Magnetic moments of CaAgNiF6 (P-31c)

The starting structure is that of LiCaCrF6 (P-31c), with Cr replaced by Ni, and Li replaced by Ag.

Method
VASP relaxed the atoms and the lattice in PBE+U, with PBE PAW potentials (F, Ca_pv, Ni_pv, Ag), a 520 eV cutoff, Gaussian smearing of 0.05 eV, U = 6.2 eV on Ni d and 5×5×2 k-points along the computed cell's own vectors. r2SCAN was run once at that geometry, with no U, from the same starting spins. The spins are collinear and spin–orbit coupling is left out, so no moment has an orbital part. An atom's moment is the part within a sphere round it, so the atoms' moments needn't add up to the cell's. In a test, such moments on V to Ni lay typically 0.2 to 0.4 μB from measured ordered moments. In a test, a search of spin orders like the one below ended with antiparallel spins for three in four known antiferromagnets, and with parallel ones for seven in eight ferromagnets.

Computing times, on virtual CPUs of a shared server
Method | k-points | Work | Runs | Total CPU time
PBE+U (VASP) | 5×5×2 | 1 cell of 18 atoms, relaxed | 9 | 6.6 h
r2SCAN (VASP) | 5×5×2 | 1 cell of 18 atoms, fixed geometry | 1 | 2.7 h
A total includes any relaxation, mostly from another method's geometry, and further runs for band edges, spin states, other properties or references, whose cells and meshes can differ.

A machine-learned potential finds that the relaxed structure, once disturbed, distorts and gains about 9 meV per atom or more. In a metal, r2SCAN tends to overstate moments. The PBE+U formation energy is against the pure elements, each relaxed by the same method but with no U on Ni. It includes the fitted corrections of Wang et al. (2021) that the Materials Project uses: −0.462 eV for each F and −2.541 eV for each Ni. In a test on known compounds, such values lay typically 0.05 eV per atom from measured enthalpies, and over 0.18 in one case of ten. It doesn't show whether the crystal is stable against other compounds.

Structure
The crystal is trigonal (P-31c). Its 18-atom cell in fractional coordinates:
a, b, c = 5.522, 5.522, 9.739 Å; α, β, γ = 90°, 90°, 120°
F 0.6724 0.6421 0.1339
F 0.9697 0.3276 0.1339
F 0.3276 0.9697 0.6339
F 0.0303 0.6724 0.8661
F 0.3579 0.3276 0.3661
F 0.9697 0.6421 0.3661
F 0.6421 0.9697 0.8661
F 0.6724 0.0303 0.3661
F 0.0303 0.3579 0.6339
F 0.3579 0.0303 0.1339
F 0.6421 0.6724 0.6339
F 0.3276 0.3579 0.8661
Ca 0 0 0
Ca 0 0 0.5
Ni 0.6667 0.3333 0.25
Ni 0.3333 0.6667 0.75
Ag 0.3333 0.6667 0.25
Ag 0.6667 0.3333 0.75

Spin moments in μB, in the same order of atoms:
PBE+U: −0.04 −0.04 −0.04 −0.04 −0.04 −0.04 −0.04 −0.04 −0.04 −0.04 −0.04 −0.04 0.01 0.01 1.84 1.84 −0.56 −0.56
r2SCAN: 0.10 0.10 0.10 0.10 0.10 0.10 0.10 0.10 0.10 0.10 0.10 0.10 0.01 0.01 1.85 1.85 0.53 0.53

Results
Net spin moment of the 18-atom cell: PBE+U gives 2.00 μB, r2SCAN gives 6.00 μB
Formation energy: PBE+U gives −2.625 eV/atom
Volume: PBE+U gives 14.29 Å³ per atom

In PBE+U the state given has antiparallel spins that don't cancel, and no gap or one of under 0.1 eV. Its spins started with sizes of 3 μB on Ni. The crystal was first relaxed from a start with parallel spins, and one other pattern of signs was then tried at that geometry. The first state is the one given. The other had antiparallel spins that cancel, and lay 3 meV per atom of Ni above it. So small a difference leaves the true order open. The relaxation kept the symmetry of the atoms and their starting spins. Any distortions of under 0.02 Å were then averaged out. r2SCAN reached another spin state than PBE+U did.